MgZn4S3Se2 (Imm2)

This crystal was built from PbCd4S3Se2 (Imm2; itself made from CdS by substitution) by replacing Cd by Zn, then replacing Pb by Mg.

HSE06: hybrid DFT, gave the structure
r2SCAN: meta-GGA DFT, relaxed for itself
r2SCAN+SOC: meta-GGA DFT, at the HSE06 geometry
PET-OMat-S: machine-learned potential, relaxed for itself

Computing times, on virtual CPUs of a shared AMD EPYC server
Method | k-points | One run
HSE06 | 7×7×7 | 83 s on 12 CPUs
r2SCAN | 7×7×7 | 2.4 min on 1 CPU
r2SCAN+SOC | 7×7×7 | 1.8 min on 4 CPUs
HSEsol+SOC | 4×4×4 | 3.4 min on 8 CPUs
PET-OMat-S | n/a | under 1 s on 1 CPU
One run is the wall time to compute the 10-atom cell from scratch, at fixed geometry with those k-points, plus any analysis of its bands, orbitals and charges, which differs between methods.

The formation energy's elemental references include the S8 molecule.

The crystal is orthorhombic, Imm2 (No. 44), with a = 3.939 Å, b = 3.950 Å, c = 27.973 Å. Its sites are S 2b (0, 1/2, 0.1480), 2b (0, 1/2, 0.3463), 2b (1/2, 0, 0.0542); Se 2b (1/2, 0, 0.2470), 2b (1/2, 0, 0.4551); Zn 2a (0, 0, 0.0071), 2a (0, 0, 0.6009), 2a (0, 0, 0.1948), 2a (0, 0, 0.7989); Mg 2a (0, 0, 0.3978). Mg has 2 S at 2.44 and 2 Se at 2.54 Å.

Property | Method and value
Band gap (eV) | HSE06 gives 2.95, r2SCAN gives 2.45, r2SCAN+SOC gives 2.32
Formation energy (eV/atom) | HSE06 gives −1.032, r2SCAN gives −1.049, PET-OMat-S gives −0.875
Volume per atom (Å³) | HSE06 gives 21.76, r2SCAN gives 21.42, PET-OMat-S gives 22.11
Bulk modulus (GPa) | PET-OMat-S gives 60
Harmonic-mean electron mass (m_e) | r2SCAN gives 0.185
Harmonic-mean hole mass (m_e) | r2SCAN gives 0.42

In HSE06 the gap is direct.

At 0 K, PET-OMat-S finds no imaginary vibration in a supercell of 40 atoms.